Relaxed structures: ScAlN2

Shear strain was applied to ScAlN2 between [010] and [100]. The strain is the decrease of the right angle between them, in hundredths of a radian. Indices refer to the conventional cell of the ordered crystal (C2/m). On the cubic axes of the simpler crystal in which Al and Sc aren't told apart, [010] is of the type <110> and [100] is of the type <332>. Only the atoms relaxed in the strained cells.

ScAlN2 (C2/m), +1.5% shear strain between [010] and [100], relaxed in PBEsol (VASP):
{"group": "P-1", "cell": {"a": 3.024, "b": 5.219, "c": 5.265, "alpha": 99.06, "beta": 90.14, "gamma": 105.98}, "sites": [["Al", "2i", 0.1295, 0.2542, 0.3776], ["N", "1a", 0, 0, 0], ["N", "1f", 0.5, 0, 0.5], ["N", "2i", 0.2534, 0.5115, 0.7302], ["Sc", "2i", 0.3757, 0.7495, 0.1317]]}

ScAlN2 (C2/m), +3% shear strain between [010] and [100], relaxed in PBEsol (VASP):
{"group": "P-1", "cell": {"a": 3.025, "b": 5.197, "c": 5.265, "alpha": 99.06, "beta": 90.28, "gamma": 105.19}, "sites": [["Al", "2i", 0.1319, 0.2542, 0.3776], ["N", "1a", 0, 0, 0], ["N", "1f", 0.5, 0, 0.5], ["N", "2i", 0.2511, 0.5115, 0.7302], ["Sc", "2i", 0.3766, 0.7495, 0.1317]]}

ScAlN2 (C2/m), +4.5% shear strain between [010] and [100], relaxed in PBEsol (VASP):
{"group": "P-1", "cell": {"a": 3.025, "b": 5.176, "c": 5.265, "alpha": 99.06, "beta": 90.42, "gamma": 104.4}, "sites": [["Al", "2i", 0.1344, 0.2543, 0.3777], ["N", "1a", 0, 0, 0], ["N", "1f", 0.5, 0, 0.5], ["N", "2i", 0.2488, 0.5115, 0.7302], ["Sc", "2i", 0.3776, 0.7495, 0.1318]]}
